Relaxed structures: GaAl2N3

Biaxial strain was applied to GaAl2N3 in the (110) plane. Positive strain is tensile. Indices refer to the conventional cell of the ordered crystal (P4/nmm). On the cubic axes of the simpler crystal in which Al and Ga aren't told apart, (110) is of the type {100}. The atoms and the rest of the lattice relaxed, so that the only stress is the imposed one.

GaAl2N3 (P4/nmm), relaxed in r2SCAN (VASP):
{"group": "P4/nmm", "origin": 2, "cell": {"a": 2.898, "c": 12.335}, "sites": [["Al", "2c", 0.25, 0.25, 0.4194], ["Al", "2c", 0.25, 0.25, 0.7433], ["Ga", "2c", 0.25, 0.25, 0.0872], ["N", "2c", 0.25, 0.25, 0.2576], ["N", "2c", 0.25, 0.25, 0.5809], ["N", "2c", 0.25, 0.25, 0.9108]]}

GaAl2N3 (P4/nmm), relaxed in PBEsol (VASP):
{"group": "P4/nmm", "origin": 2, "cell": {"a": 2.902, "c": 12.354}, "sites": [["Al", "2c", 0.25, 0.25, 0.4192], ["Al", "2c", 0.25, 0.25, 0.7439], ["Ga", "2c", 0.25, 0.25, 0.0869], ["N", "2c", 0.25, 0.25, 0.257], ["N", "2c", 0.25, 0.25, 0.5812], ["N", "2c", 0.25, 0.25, 0.9113]]}

GaAl2N3 (P4/nmm), relaxed in BLYP (Quantum ESPRESSO):
{"group": "P4/nmm", "origin": 2, "cell": {"a": 2.953, "c": 12.609}, "sites": [["Al", "2c", 0.25, 0.25, 0.4201], ["Al", "2c", 0.25, 0.25, 0.7416], ["Ga", "2c", 0.25, 0.25, 0.0886], ["N", "2c", 0.25, 0.25, 0.2595], ["N", "2c", 0.25, 0.25, 0.5803], ["N", "2c", 0.25, 0.25, 0.909]]}

GaAl2N3 (P4/nmm), -2.4% biaxial strain in the (110) plane, relaxed in r2SCAN (VASP):
{"group": "Cmme", "cell": {"a": 4.0, "b": 4.189, "c": 12.039}, "sites": [["Al", "4g", 0, 0.25, 0.2558], ["Al", "4g", 0, 0.25, 0.5809], ["Ga", "4g", 0, 0.25, 0.9135], ["N", "4g", 0, 0.25, 0.0885], ["N", "4g", 0, 0.25, 0.4187], ["N", "4g", 0, 0.25, 0.7432]]}

GaAl2N3 (P4/nmm), -2.4% biaxial strain in the (110) plane, relaxed in PBEsol (VASP):
{"group": "Cmme", "cell": {"a": 4.006, "b": 4.193, "c": 12.057}, "sites": [["Al", "4g", 0, 0.25, 0.2553], ["Al", "4g", 0, 0.25, 0.581], ["Ga", "4g", 0, 0.25, 0.9138], ["N", "4g", 0, 0.25, 0.0882], ["N", "4g", 0, 0.25, 0.4185], ["N", "4g", 0, 0.25, 0.7437]]}

GaAl2N3 (P4/nmm), -1.2% biaxial strain in the (110) plane, relaxed in r2SCAN (VASP):
{"group": "Cmme", "cell": {"a": 4.05, "b": 4.142, "c": 12.187}, "sites": [["Al", "4g", 0, 0.25, 0.2562], ["Al", "4g", 0, 0.25, 0.5808], ["Ga", "4g", 0, 0.25, 0.9131], ["N", "4g", 0, 0.25, 0.0888], ["N", "4g", 0, 0.25, 0.4189], ["N", "4g", 0, 0.25, 0.7429]]}

GaAl2N3 (P4/nmm), -1.2% biaxial strain in the (110) plane, relaxed in PBEsol (VASP):
{"group": "Cmme", "cell": {"a": 4.055, "b": 4.147, "c": 12.206}, "sites": [["Al", "4g", 0, 0.25, 0.2556], ["Al", "4g", 0, 0.25, 0.5809], ["Ga", "4g", 0, 0.25, 0.9135], ["N", "4g", 0, 0.25, 0.0884], ["N", "4g", 0, 0.25, 0.4187], ["N", "4g", 0, 0.25, 0.7434]]}

GaAl2N3 (P4/nmm), +1.2% biaxial strain in the (110) plane, relaxed in r2SCAN (VASP):
{"group": "Cmme", "cell": {"a": 4.059, "b": 4.148, "c": 12.483}, "sites": [["Al", "4g", 0, 0.25, 0.4196], ["Al", "4g", 0, 0.25, 0.7428], ["Ga", "4g", 0, 0.25, 0.0877], ["N", "4g", 0, 0.25, 0.2581], ["N", "4g", 0, 0.25, 0.5808], ["N", "4g", 0, 0.25, 0.9105]]}

GaAl2N3 (P4/nmm), +1.2% biaxial strain in the (110) plane, relaxed in PBEsol (VASP):
{"group": "Cmme", "cell": {"a": 4.065, "b": 4.154, "c": 12.502}, "sites": [["Al", "4g", 0, 0.25, 0.4194], ["Al", "4g", 0, 0.25, 0.7434], ["Ga", "4g", 0, 0.25, 0.0873], ["N", "4g", 0, 0.25, 0.2575], ["N", "4g", 0, 0.25, 0.581], ["N", "4g", 0, 0.25, 0.9109]]}

GaAl2N3 (P4/nmm), +2.4% biaxial strain in the (110) plane, relaxed in r2SCAN (VASP):
{"group": "Cmme", "cell": {"a": 4.021, "b": 4.197, "c": 12.631}, "sites": [["Al", "4g", 0, 0.25, 0.4198], ["Al", "4g", 0, 0.25, 0.7421], ["Ga", "4g", 0, 0.25, 0.0884], ["N", "4g", 0, 0.25, 0.2587], ["N", "4g", 0, 0.25, 0.5805], ["N", "4g", 0, 0.25, 0.9098]]}

GaAl2N3 (P4/nmm), +2.4% biaxial strain in the (110) plane, relaxed in PBEsol (VASP):
{"group": "Cmme", "cell": {"a": 4.028, "b": 4.203, "c": 12.65}, "sites": [["Al", "4g", 0, 0.25, 0.4195], ["Al", "4g", 0, 0.25, 0.7429], ["Ga", "4g", 0, 0.25, 0.0879], ["N", "4g", 0, 0.25, 0.258], ["N", "4g", 0, 0.25, 0.5808], ["N", "4g", 0, 0.25, 0.9104]]}

GaAl2N3 (P4/nmm), +2.4% biaxial strain in the (110) plane, relaxed in BLYP (Quantum ESPRESSO):
{"group": "Cmme", "cell": {"a": 4.087, "b": 4.276, "c": 12.915}, "sites": [["Al", "4g", 0, 0.25, 0.4207], ["Al", "4g", 0, 0.25, 0.7396], ["Ga", "4g", 0, 0.25, 0.091], ["N", "4g", 0, 0.25, 0.2614], ["N", "4g", 0, 0.25, 0.5796], ["N", "4g", 0, 0.25, 0.9067]]}

GaAl2N3 (P4/nmm), +2.4% biaxial strain in the (110) plane, other dimensions held, relaxed in r2SCAN (VASP):
{"group": "Cmme", "cell": {"a": 4.099, "b": 4.197, "c": 12.631}, "sites": [["Al", "4g", 0, 0.25, 0.4199], ["Al", "4g", 0, 0.25, 0.742], ["Ga", "4g", 0, 0.25, 0.0885], ["N", "4g", 0, 0.25, 0.2589], ["N", "4g", 0, 0.25, 0.5805], ["N", "4g", 0, 0.25, 0.9097]]}

GaAl2N3 (P4/nmm), +2.4% biaxial strain in the (110) plane, other dimensions held, relaxed in PBEsol (VASP):
{"group": "Cmme", "cell": {"a": 4.104, "b": 4.203, "c": 12.65}, "sites": [["Al", "4g", 0, 0.25, 0.4196], ["Al", "4g", 0, 0.25, 0.7429], ["Ga", "4g", 0, 0.25, 0.0878], ["N", "4g", 0, 0.25, 0.258], ["N", "4g", 0, 0.25, 0.5808], ["N", "4g", 0, 0.25, 0.9103]]}
